Al4SiO4 (Cmc21)

This crystal was derived from Al4CO4 (Cmc21) by replacing C by Si.

How was it computed?
The geometry is from HSE06 (VASP, 520 eV cutoff) under symmetry constraints. Values from r2SCAN (VASP) and the machine-learned potential SevenNet-l3i5 follow a separate relaxation.

Computing times, on virtual CPUs of a shared Intel Xeon server
Method | k-points | One run
HSE06 (VASP) | 3×3×2 | 5.6 min on 8 CPUs
r2SCAN (VASP) | 4×4×2 | 4 min on 1 CPU
r2SCANh (VASP) | 2×2×1 | 3.7 min on 1 CPU
HSE06+BSE (VASP) | 5×5×3 | 21 min on 16 CPUs
SevenNet-l3i5 | n/a | 1 s on 1 CPU
One run is the wall time to compute the 18-atom cell from scratch, at fixed geometry with those k-points, plus any analysis of its bands, orbitals and charges, which differs between methods. Semilocal runs correct the energies, forces and stresses of HSE06 (VASP) for a coarse k-mesh, and a single run's time leaves them out. The time of a method with +BSE in its name includes its semilocal bands and screening, but not the run whose gap it borrows.

Optical values are for the mean permittivity over polarisations, from direct transitions, broadened by 0.1 eV or more, and lack excitons, local fields and phonons. They have a k-mesh of their own (8×8×4), which can leave them a few per cent off. For HSE06 they come from its own bands, often on a coarser mesh. The onset of absorption is not the band gap. In tests on known crystals, it was typically 23% too low in PBEsol and 8% too low in r2SCAN, but 9% too high with the hybrid HSE06. In tests on transparent crystals, the index at 589 nm was typically 11% too high in PBEsol and 6% too high in r2SCAN, and 3 or 4% off with the hybrid HSE06. The HSE06 k-mesh is coarse, which can put its gap about 0.1 eV off.

Where are the atoms?
The crystal is orthorhombic (Cmc21). Its primitive cell in extended XYZ format, in Å:
18
Lattice="3.096 -4.5236 0 3.096 4.5236 0 0 0 9.9714" pbc="T T T"
Si 3.096 -2.595 6.756
Si 3.096 2.595 1.771
O 3.096 -2.585 3.622
O 3.096 2.585 8.608
O 3.096 -0.667 2.028
O 3.096 0.667 7.014
O 1.604 0.336 9.529
O 4.588 -0.336 4.543
O 4.588 0.336 9.529
O 1.604 -0.336 4.543
Al 3.096 -3.957 4.796
Al 3.096 3.957 9.782
Al 3.096 -0.467 5.665
Al 3.096 0.467 0.679
Al 4.372 -1.408 3.072
Al 1.82 1.408 8.058
Al 1.82 -1.408 3.072
Al 4.372 1.408 8.058

What does the calculation predict?
Property | HSE06 | r2SCAN | SevenNet-l3i5
Band gap (eV) | 3.84 | 3.30 | n/a
Formation energy (eV/atom) | −2.204 | −2.309 | −2.030
Volume per atom (Å³) | 15.52 | 15.46 | 15.91
Onset of strong absorption (10 per μm), in eV | 4.63 | 4.05 | n/a
Reflectance at 589 nm (%) | 11.0 | 12.9 | n/a

In HSE06 the valence edge is mainly Si p and O p; the conduction edge is mainly O s, Al s and Si s. Excitons were added by the Bethe-Salpeter equation (HSE06+BSE, in VASP), on r2SCAN bands moved rigidly to the gap of HSE06. The equation's k-mesh and limited bands can put its refractive index 5% off, or 10% near the absorption edge. HSE06's gap is often 1 to 3 eV too narrow in a wide-gap crystal, and about 1 eV in a thin film, which puts the excitons too low by as much, and an index up to 15% too high. In HSE06+BSE, the mean refractive index at 589 nm is 2.14.

What is known of its stability?
At 0 K, SevenNet-l3i5 finds no imaginary vibration in a supercell of 72 atoms.